Ag4Ta2AsPO12 (P1)

Ag4Ta2AsPO12 was modelled from Ag2VAsO6 (P-1) by replacing V by Ta, then replacing 50% of the As by P in an ordered pattern.

Structure relaxed by r2SCAN in our DFT code. Also run on that structure: G0W0@r2SCAN (VASP). Relaxed separately: PBEsol (our DFT code).

Computing times, on virtual CPUs of a shared AMD EPYC server
Method | k-points | One run
r2SCAN (our DFT code) | 4×3×3 | 2.2 min on 1 CPU
PBEsol (our DFT code) | 4×3×3 | 88 s on 1 CPU
r2SCAN (our DFT code, second run) | 4×3×3 | 75 s on 1 CPU
HSE06 (our DFT code) | 2×2×2 | 66 s on 1 CPU
HSE12s (our DFT code) | 2×2×2 | 71 s on 1 CPU
G0W0@r2SCAN (VASP) | 3×2×2 | not given
evGW0@PBEsol (VASP) | 2×2×2 | not given
One run is the wall time to compute the 20-atom cell from scratch, at fixed geometry with those k-points, plus any analysis of its bands, orbitals and charges, which differs between methods.

The G0W0@r2SCAN gap is rough, as its basis and k-mesh aren't fully converged. The formation energy's elemental references include orthorhombic P.

The crystal is triclinic (P1). Its primitive cell in POSCAR format:
Ag4Ta2AsPO12
1.0
6.5773 0.1866 0.0527
0.1816 6.4436 0.1428
-3.1502 -0.1505 6.5984
O Ta P As Ag
12 2 1 1 4
Direct
0.0182 0.8009 0.5327
0.9788 0.1968 0.4687
0.1973 0.9757 0.2697
0.8106 0.9999 0.729
0.1411 0.2982 0.8856
0.8469 0.7045 0.1111
0.2333 0.8413 0.9607
0.7766 0.174 0.0612
0.401 0.6289 0.2836
0.5943 0.3869 0.6935
0.4132 0.0233 0.7394
0.574 0.9591 0.2576
0.11 0.072 0.7334
0.8866 0.9264 0.2692
0.3521 0.848 0.1935
0.6474 0.154 0.8066
0.1229 0.3865 0.2122
0.8953 0.6138 0.8015
0.2887 0.5709 0.6204
0.7118 0.439 0.3703

Method | Band gap (eV) | Formation energy (eV/atom) | Volume per atom (Å³) | Mean static permittivity
r2SCAN | 2.29 | −1.797 | 14.03 | 13.1
G0W0@r2SCAN | 3.83 | n/a | n/a | n/a
PBEsol | 1.72 | −1.627 | 13.97 | 14.1

In r2SCAN the gap is indirect; the valence edge is mainly Ag d and O p. The self-consistent evGW0@PBEsol in the program VASP gives a band gap of 3.78 eV.

At 0 K, r2SCAN finds no imaginary vibration at the zone centre.